Relaxed structures: Cu2HgSiSe2Te2

In Cu2HgSiSe2Te2, one Se atom in 8 was replaced by Cl, As or I. All runs used one cell of 32 atoms, in which the atoms and the lattice relaxed.

Cu2HgSiSe2Te2 (C2), relaxed in GAM (VASP):
{"group": "C2", "cell": {"a": 13.098, "b": 6.177, "c": 6.155, "beta": 116.95}, "sites": [["Cu", "4c", 0.25, 0.4952, 0.7295], ["Hg", "2a", 0, 0.5075, 0], ["Se", "4c", 0.1253, 0.2222, 0.4058], ["Si", "2b", 0, 0.0261, 0.5], ["Te", "4c", 0.1354, 0.7859, 0.8505]]}

Cu2HgSiSe2Te2 (C2), relaxed in LDA (CP2K):
{"group": "C2", "cell": {"a": 12.573, "b": 5.883, "c": 5.865, "beta": 116.61}, "sites": [["Cu", "4c", 0.25, 0.4955, 0.7219], ["Hg", "2a", 0, 0.4945, 0], ["Se", "4c", 0.1315, 0.2335, 0.4012], ["Si", "2b", 0, 0.0291, 0.5], ["Te", "4c", 0.1389, 0.7793, 0.8627]]}

Cl substituting for Se in Cu2HgSiSe2Te2 (C2), 1 in 8, relaxed in r2SCAN (our DFT code):
32
Lattice="-2.7162 6.1147 5.4148 -2.7209 -6.0669 5.3586 12.6955 0.0058 -0.1053" pbc="T T T"
Cu 2.409 -0.066 1.476
Cl 6.426 -1.634 2.01
Se 0.573 1.372 2.178
Si 4.878 -2.909 2.607
Si -1.342 0.18 2.72
Se 9.53 1.549 3.08
Se 3.005 -1.695 3.178
Cu 1.146 -3.101 3.919
Cu 1.167 2.98 3.895
Cu 7.881 0.491 4.322
Te 5.858 -4.266 4.502
Te -0.6 -1.321 4.626
Te 5.695 1.698 4.6
Te -0.548 4.735 4.686
Hg 3.567 -0.061 5.329
Hg -2.708 -3.056 5.388
Hg -2.745 3.101 5.491
Te 7.898 -1.301 6.076
Te 1.457 1.693 6.114
Te 7.809 4.871 6.077
Te 1.464 -4.376 6.15
Cu 6.021 -2.973 6.723
Cu 6.626 2.759 6.684
Cu -0.32 -0.022 6.852
Se 4.172 -1.625 7.509
Se -2.158 1.409 7.597
Si 2.278 -2.871 8.013
Si -4.026 0.15 8.13
Se 0.332 -1.72 8.496
Se 6.765 1.371 8.57
Cu 4.803 0.015 9.168
Hg 0.71 0.384 10.099

Cl substituting for Se in Cu2HgSiSe2Te2 (C2), 1 in 8, relaxed in PBEsol (our DFT code):
32
Lattice="-2.6902 6.0483 5.3627 -2.694 -6.0048 5.3117 12.6146 0.0047 -0.0828" pbc="T T T"
Cu 2.389 -0.085 1.478
Cl 6.398 -1.584 1.985
Se 0.603 1.372 2.151
Si 4.857 -2.868 2.589
Si -1.32 0.178 2.696
Se 9.46 1.55 3.066
Se 2.967 -1.667 3.175
Cu 1.153 -3.083 3.886
Cu 1.166 2.942 3.863
Cu 7.844 0.492 4.312
Te 5.843 -4.233 4.482
Te -0.569 -1.318 4.604
Te 5.661 1.662 4.581
Te -0.54 4.661 4.662
Hg -2.671 -3.031 5.338
Hg 3.542 -0.067 5.297
Hg -2.735 3.036 5.437
Te 7.858 -1.307 6.028
Te 7.772 4.814 6.021
Te 1.44 -4.346 6.096
Te 1.44 1.661 6.054
Cu 6.609 2.716 6.633
Cu 5.995 -2.947 6.675
Cu -0.308 -0.034 6.815
Se 4.183 -1.599 7.443
Se -2.11 1.402 7.522
Si 2.275 -2.841 7.952
Si -3.988 0.143 8.061
Se 0.316 -1.693 8.447
Se 6.714 1.368 8.522
Cu 4.799 0.009 9.091
Hg 0.721 0.422 9.985

Cl substituting for Se in Cu2HgSiSe2Te2 (C2), 1 in 8, relaxed in GAM (VASP):
32
Lattice="-2.8107 6.3003 5.5958 -2.8426 -6.2787 5.5552 13.1006 0.0345 -0.1594" pbc="T T T"
Cu 2.485 -0.027 1.48
Cl 6.566 -1.81 2.137
Se 0.496 1.378 2.263
Si 4.971 -3.042 2.715
Si -1.399 0.168 2.811
Se 9.867 1.535 3.135
Se 3.142 -1.777 3.257
Cu 1.173 3.088 4.034
Cu 1.149 -3.18 4.085
Cu 8.113 0.448 4.373
Te 5.954 -4.406 4.603
Te -0.665 -1.34 4.724
Te 5.908 1.805 4.66
Te -0.57 4.965 4.756
Hg 10.254 -3.091 5.387
Hg 3.707 0.023 5.51
Hg -2.784 3.262 5.647
Te 8.117 -1.287 6.29
Te 8.078 5.065 6.29
Te 1.503 -4.473 6.404
Te 1.49 1.79 6.354
Cu 6.184 -3.083 6.893
Cu 6.784 2.911 6.851
Cu -0.344 -0.017 7.006
Se 4.216 -1.729 7.759
Se -2.315 1.402 7.867
Si 2.33 -2.971 8.274
Si -4.187 0.158 8.383
Se 0.392 -1.817 8.753
Se 7.001 1.396 8.754
Cu 4.888 0.019 9.485
Hg 0.711 0.234 10.642

Cl substituting for Se in Cu2HgSiSe2Te2 (C2), 1 in 8, relaxed in HSE06 (our DFT code):
32
Lattice="-2.7103 6.0848 5.3973 -2.7502 -6.093 5.3865 12.8297 0.0426 -0.0653" pbc="T T T"
Cu 2.445 -0.068 1.507
Cl 6.45 -1.685 2.064
Se 0.552 1.36 2.158
Si 4.885 -2.933 2.65
Si -1.349 0.164 2.715
Se 9.686 1.574 3.144
Se 3.056 -1.691 3.237
Cu 1.164 -3.114 3.922
Cu 1.222 2.966 3.88
Cu 7.988 0.486 4.337
Te 5.854 -4.3 4.53
Te -0.619 -1.344 4.612
Te 5.767 1.698 4.597
Te -0.511 4.74 4.65
Hg -2.717 -3.057 5.425
Hg 3.647 -0.037 5.393
Hg -2.66 3.115 5.503
Te 7.989 -1.3 6.131
Te 1.483 1.674 6.131
Te 7.975 4.871 6.092
Te 1.476 -4.372 6.198
Cu 6.731 2.766 6.699
Cu 6.098 -3.008 6.772
Cu -0.308 -0.064 6.857
Se 4.207 -1.655 7.53
Se -2.193 1.365 7.571
Si 2.333 -2.891 8.056
Si -4.054 0.112 8.131
Se 0.393 -1.736 8.542
Se 6.888 1.375 8.615
Cu 4.898 0.002 9.19
Hg 0.726 0.339 10.175

Cl substituting for Se in Cu2HgSiSe2Te2 (C2), 1 in 8, relaxed in LDA (CP2K):
32
Lattice="-2.667 6.0152 5.3399 -2.6774 -5.9721 5.286 12.5051 0.0116 -0.0906" pbc="T T T"
Cu 2.369 -0.067 1.459
Cl 6.448 -1.595 1.995
Se 0.596 1.371 2.143
Si 4.853 -2.841 2.573
Si -1.315 0.177 2.681
Se 2.968 -1.639 3.137
Se 9.354 1.529 3.052
Cu 1.15 2.939 3.84
Cu 1.166 -3.044 3.857
Cu 7.71 0.408 4.189
Te 5.791 -4.201 4.472
Te -0.563 -1.302 4.589
Te 5.6 1.67 4.567
Te -0.558 4.655 4.624
Hg -2.643 -3.039 5.305
Hg 3.52 -0.092 5.261
Hg 9.797 3.002 5.302
Te 7.791 -1.303 5.986
Te 1.455 1.667 6.025
Te 7.704 4.77 6.001
Te 1.449 -4.322 6.056
Cu 5.94 -2.922 6.662
Cu 6.363 2.794 6.661
Cu -0.303 -0.013 6.792
Se 4.138 -1.577 7.411
Se -2.091 1.418 7.484
Si 2.246 -2.822 7.911
Si -3.97 0.17 8.001
Se 0.301 -1.681 8.396
Se 6.624 1.38 8.477
Cu 4.755 0.005 9.061
Hg 0.745 0.362 9.976

As substituting for Se in Cu2HgSiSe2Te2 (C2), 1 in 8, relaxed in r2SCAN (our DFT code):
32
Lattice="-2.6711 5.9339 5.2742 -2.6683 -5.9616 5.3066 12.7604 -0.0029 0.0444" pbc="T T T"
Hg 6.423 -0.138 0.294
Cu 2.474 -0.007 1.476
Se 0.577 1.374 2.108
As 7.061 -1.647 2.242
Si 5.073 -2.796 2.664
Si 11.427 0.158 2.678
Se 3.121 -1.605 3.168
Se 9.523 1.389 3.188
Cu 1.259 -3.004 3.814
Cu 7.65 -0.02 3.846
Cu 1.302 2.942 3.808
Te -0.543 -1.322 4.547
Te -0.499 4.631 4.544
Te 5.758 -4.327 4.578
Te 5.814 1.643 4.56
Hg 10.07 -2.977 5.333
Hg 3.67 -0.034 5.319
Hg -2.641 2.986 5.286
Te 1.587 -4.283 6.019
Te 1.56 1.661 6.024
Te 7.962 4.625 6.025
Te 7.929 -1.321 6.061
Cu 6.14 -3.038 6.755
Cu -0.21 -0.045 6.758
Cu 6.158 2.924 6.776
Se 4.278 -1.628 7.448
Se -2.098 1.343 7.403
Si 2.341 -2.816 7.946
Si -4.004 0.129 7.942
Se 0.473 -1.579 8.489
Se 6.84 1.337 8.479
Cu 4.932 -0.021 9.148

As substituting for Se in Cu2HgSiSe2Te2 (C2), 1 in 8, relaxed in PBEsol (our DFT code):
32
Lattice="-2.6486 5.882 5.2336 -2.647 -5.9036 5.2586 12.6676 -0.0017 0.0501" pbc="T T T"
Hg 6.36 -0.136 0.263
Cu 2.451 -0.02 1.472
Se 0.6 1.371 2.082
As 7.036 -1.611 2.219
Si 5.043 -2.756 2.638
Si 11.343 0.162 2.665
Se 3.076 -1.582 3.156
Se 9.436 1.403 3.176
Cu 1.248 -2.984 3.78
Cu 7.611 -0.001 3.82
Cu 1.299 2.901 3.773
Te 5.727 -4.292 4.55
Te -0.527 -1.32 4.525
Te 5.787 1.623 4.541
Te -0.47 4.579 4.521
Hg -2.619 2.97 5.247
Hg 9.995 -2.95 5.296
Hg 3.649 -0.029 5.273
Te 1.563 -4.253 5.963
Te 7.86 -1.306 5.998
Te 1.539 1.64 5.972
Te 7.888 4.579 5.974
Cu 6.098 -3.007 6.7
Cu -0.214 -0.046 6.708
Cu 6.127 2.887 6.731
Se -2.057 1.348 7.332
Se 4.277 -1.595 7.378
Si 2.333 -2.782 7.884
Si -3.973 0.133 7.878
Se 0.449 -1.55 8.43
Se 6.766 1.34 8.427
Cu 4.899 -0.024 9.069

As substituting for Se in Cu2HgSiSe2Te2 (C2), 1 in 8, relaxed in GAM (VASP):
32
Lattice="-2.7637 6.1366 5.4604 -2.7656 -6.1554 5.4805 13.1601 0.0019 0.0186" pbc="T T T"
Hg 6.64 -0.109 0.304
Cu 2.563 -0.003 1.483
Se 0.525 1.378 2.2
As 7.212 -1.737 2.301
Si 5.206 -2.901 2.742
Si -1.374 0.161 2.719
Se 3.274 -1.698 3.25
Se 9.882 1.377 3.253
Cu 1.281 -3.101 3.967
Cu 7.845 -0.055 3.96
Cu 1.318 3.055 3.974
Te -0.575 -1.321 4.644
Te 5.97 1.737 4.645
Te -0.549 4.829 4.643
Te 5.932 -4.414 4.662
Hg -2.738 3.124 5.447
Hg 10.389 -3.021 5.479
Hg 3.773 0.008 5.495
Te 1.639 -4.39 6.265
Te 8.192 -1.322 6.304
Te 1.61 1.755 6.278
Te 8.224 4.821 6.27
Cu 6.336 -3.125 6.926
Cu -0.21 -0.044 6.962
Cu 6.314 3.055 6.971
Se 4.321 -1.723 7.705
Se -2.24 1.354 7.672
Si 2.389 -2.914 8.193
Si -4.14 0.146 8.207
Se 0.53 -1.684 8.744
Se 7.11 1.352 8.729
Cu 5.05 -0.007 9.48

As substituting for Se in Cu2HgSiSe2Te2 (C2), 1 in 8, relaxed in HSE06 (our DFT code):
32
Lattice="-2.6627 5.9112 5.2481 -2.6681 -5.9738 5.3156 12.8767 0.0059 0.1135" pbc="T T T"
Hg 6.48 -0.094 0.281
Cu 2.502 -0.016 1.503
Se 0.556 1.359 2.092
As 7.092 -1.623 2.234
Si -1.328 0.14 2.635
Si 5.129 -2.806 2.708
Se 3.19 -1.62 3.206
Se 9.661 1.383 3.25
Cu 1.294 -3.017 3.839
Cu 1.336 2.921 3.807
Cu 7.759 -0.011 3.891
Te -0.54 -1.326 4.542
Te -0.496 4.62 4.511
Te 5.828 -4.316 4.61
Te 5.857 1.623 4.595
Hg -2.627 2.971 5.272
Hg 10.201 -2.984 5.404
Hg 3.703 -0.07 5.355
Te 1.62 1.647 6.046
Te 1.635 -4.296 6.069
Te 8.056 -1.333 6.117
Te 8.087 4.611 6.071
Cu 6.237 -3.045 6.814
Cu -0.168 -0.067 6.784
Cu 6.266 2.915 6.833
Se -2.108 1.318 7.377
Se 4.319 -1.656 7.477
Si -3.989 0.096 7.923
Si 2.404 -2.847 7.986
Se 0.545 -1.616 8.521
Se 6.986 1.31 8.533
Cu 5.035 -0.044 9.18

As substituting for Se in Cu2HgSiSe2Te2 (C2), 1 in 8, relaxed in LDA (CP2K):
32
Lattice="-2.6272 5.8456 5.2025 -2.6284 -5.8712 5.2306 12.6253 0.0014 0.0768" pbc="T T T"
Hg 6.34 -0.163 0.241
Cu 2.443 -0.01 1.476
Se 0.605 1.368 2.084
As 7.012 -1.586 2.222
Si 5.035 -2.735 2.637
Si 11.312 0.165 2.677
Se 3.071 -1.572 3.143
Se 9.408 1.4 3.172
Cu 1.251 -2.957 3.771
Cu 7.593 0.01 3.82
Cu 1.3 2.897 3.76
Te 5.706 -4.262 4.545
Te -0.535 -1.311 4.508
Te 5.76 1.615 4.54
Te -0.481 4.552 4.503
Hg -2.599 2.901 5.218
Hg 9.975 -2.973 5.296
Hg 3.648 -0.069 5.257
Te 1.586 -4.232 5.94
Te 1.566 1.629 5.945
Te 7.865 -1.299 5.985
Te 7.897 4.554 5.959
Cu 6.09 -2.976 6.688
Cu -0.2 -0.034 6.679
Cu 6.126 2.886 6.716
Se -2.033 1.342 7.307
Se 4.279 -1.582 7.363
Si -3.944 0.132 7.835
Si 2.342 -2.767 7.855
Se 0.46 -1.54 8.382
Se 6.76 1.338 8.396
Cu 4.906 -0.015 9.036

I substituting for Se in Cu2HgSiSe2Te2 (C2), 1 in 8, relaxed in r2SCAN (our DFT code):
32
Lattice="-2.7263 6.0968 5.4305 -2.7411 -6.0568 5.3783 12.6898 0.0165 -0.145" pbc="T T T"
Cu 2.391 -0.055 1.481
I 6.897 -1.521 2.014
Se 0.554 1.38 2.194
Si 4.824 -2.951 2.672
Si -1.353 0.169 2.716
Se 9.476 1.474 3.1
Se 3 -1.658 3.207
Cu 1.13 -3.075 3.91
Cu 1.155 2.982 3.907
Cu 7.697 0.187 4.021
Te 5.807 -4.312 4.56
Te -0.62 -1.32 4.634
Te 5.744 1.723 4.596
Te -0.541 4.769 4.674
Hg -2.742 -3.05 5.4
Hg 3.624 0.002 5.365
Hg -2.673 3.066 5.441
Te 7.879 4.814 6.049
Te 7.845 -1.308 6.08
Te 1.442 1.694 6.13
Te 1.417 -4.349 6.161
Cu 6.008 -3.003 6.778
Cu 6.298 2.957 6.761
Cu -0.353 -0.015 6.851
Se 4.149 -1.621 7.521
Se -2.188 1.42 7.599
Si 2.253 -2.866 8.028
Si -4.076 0.182 8.131
Se 0.297 -1.726 8.49
Se 6.706 1.407 8.536
Cu 4.791 0.015 9.2
Hg 0.604 0.383 10.086

I substituting for Se in Cu2HgSiSe2Te2 (C2), 1 in 8, relaxed in PBEsol (our DFT code):
32
Lattice="-2.6972 6.0254 5.3713 -2.7174 -5.9908 5.3223 12.6039 0.022 -0.125" pbc="T T T"
Cu 2.368 -0.069 1.479
I 6.878 -1.473 1.967
Se 0.576 1.38 2.159
Si 4.799 -2.903 2.649
Si -1.34 0.168 2.689
Se 9.386 1.464 3.105
Se 2.954 -1.623 3.2
Cu 1.139 -3.058 3.874
Cu 7.621 0.132 3.939
Cu 1.156 2.943 3.867
Te 5.812 -4.257 4.533
Te -0.59 -1.319 4.606
Te 5.725 1.69 4.573
Te -0.519 4.708 4.632
Hg -2.714 -3.016 5.338
Hg 3.6 0.009 5.312
Hg -2.642 3.026 5.379
Te 7.787 -1.309 6.014
Te 7.827 4.745 5.989
Te 1.396 -4.318 6.1
Te 1.425 1.66 6.06
Cu 5.979 -2.977 6.74
Cu 6.217 2.944 6.718
Cu -0.338 -0.031 6.806
Se 4.155 -1.588 7.437
Se -2.134 1.416 7.508
Si 2.249 -2.831 7.957
Si -4.039 0.186 8.035
Se 0.284 -1.692 8.439
Se 6.645 1.411 8.472
Cu 4.785 0.003 9.108
Hg 0.658 0.416 9.992

I substituting for Se in Cu2HgSiSe2Te2 (C2), 1 in 8, relaxed in GAM (VASP):
32
Lattice="-2.8214 6.3087 5.615 -2.8469 -6.2914 5.5829 13.1073 0.0282 -0.1751" pbc="T T T"
Cu 2.476 -0.024 1.478
I 6.987 -1.717 2.148
Se 0.495 1.38 2.283
Si 4.935 -3.104 2.76
Si -1.402 0.167 2.814
Se 9.86 1.508 3.138
Se 3.147 -1.776 3.27
Cu 1.167 3.093 4.05
Cu 1.132 -3.163 4.076
Cu 8.056 0.356 4.304
Te 5.89 -4.479 4.654
Te -0.678 -1.337 4.73
Te 5.915 1.821 4.667
Te -0.571 4.979 4.77
Hg 10.257 -3.111 5.416
Hg 3.729 0.03 5.547
Hg -2.766 3.239 5.64
Te 8.109 -1.295 6.322
Te 8.12 5.042 6.295
Te 1.464 -4.459 6.416
Te 1.476 1.783 6.376
Cu 6.187 -3.106 6.922
Cu 6.666 2.971 6.903
Cu -0.383 -0.006 7.005
Se 4.206 -1.743 7.795
Se -2.34 1.403 7.894
Si 2.315 -2.98 8.303
Si -4.213 0.157 8.424
Se 0.365 -1.825 8.762
Se 6.987 1.389 8.775
Cu 4.879 0.003 9.546
Hg 0.604 0.228 10.643

I substituting for Se in Cu2HgSiSe2Te2 (C2), 1 in 8, relaxed in HSE06 (our DFT code):
32
Lattice="-2.7233 6.0802 5.4172 -2.7483 -6.0856 5.4109 12.7789 0.0275 -0.1052" pbc="T T T"
Cu 2.419 -0.058 1.492
I 6.908 -1.582 2.076
Se 0.536 1.371 2.169
Si 4.834 -2.98 2.701
Si -1.357 0.159 2.716
Se 9.588 1.487 3.148
Se 3.057 -1.658 3.243
Cu 1.159 -3.091 3.909
Cu 1.195 2.978 3.888
Cu 7.783 0.208 4.066
Te 5.802 -4.347 4.578
Te -0.621 -1.337 4.621
Te 5.768 1.716 4.588
Te -0.542 4.755 4.647
Hg -2.73 -3.043 5.445
Hg 3.668 -0.011 5.423
Hg -2.662 3.074 5.473
Te 7.916 -1.314 6.129
Te 1.473 1.685 6.143
Te 7.953 4.818 6.08
Te 1.44 -4.35 6.197
Cu 6.072 -3.04 6.821
Cu 6.394 2.914 6.781
Cu -0.33 -0.053 6.861
Se 4.177 -1.659 7.548
Se -2.21 1.375 7.588
Si 2.302 -2.892 8.073
Si -4.084 0.138 8.148
Se 0.36 -1.729 8.545
Se 6.812 1.389 8.6
Cu 4.865 -0.011 9.228
Hg 0.669 0.278 10.262

I substituting for Se in Cu2HgSiSe2Te2 (C2), 1 in 8, relaxed in LDA (CP2K):
32
Lattice="-2.6809 5.9978 5.3463 -2.7007 -5.955 5.2883 12.5608 0.0215 -0.1073" pbc="T T T"
Cu 2.358 -0.056 1.479
I 6.858 -1.443 1.953
Se 0.578 1.38 2.155
Si 4.776 -2.883 2.635
Si -1.332 0.172 2.674
Se 9.362 1.47 3.095
Se 2.939 -1.609 3.183
Cu 1.135 -3.027 3.856
Cu 7.605 0.153 3.929
Cu 1.157 2.934 3.852
Te 5.787 -4.226 4.515
Te -0.601 -1.305 4.59
Te 5.698 1.682 4.566
Te -0.526 4.685 4.617
Hg 9.859 -3.01 5.197
Hg 3.595 -0.025 5.286
Hg -2.622 2.976 5.353
Te 7.786 -1.295 5.99
Te 1.441 1.648 6.033
Te 7.83 4.725 5.971
Te 1.418 -4.293 6.069
Cu 5.968 -2.941 6.712
Cu 6.203 2.944 6.697
Cu -0.331 -0.021 6.789
Se 4.152 -1.569 7.413
Se -2.114 1.419 7.48
Si 2.254 -2.81 7.922
Si -4.014 0.193 7.991
Se 0.293 -1.684 8.393
Se 6.633 1.414 8.435
Cu 4.786 0.021 9.066
Hg 0.676 0.395 9.942
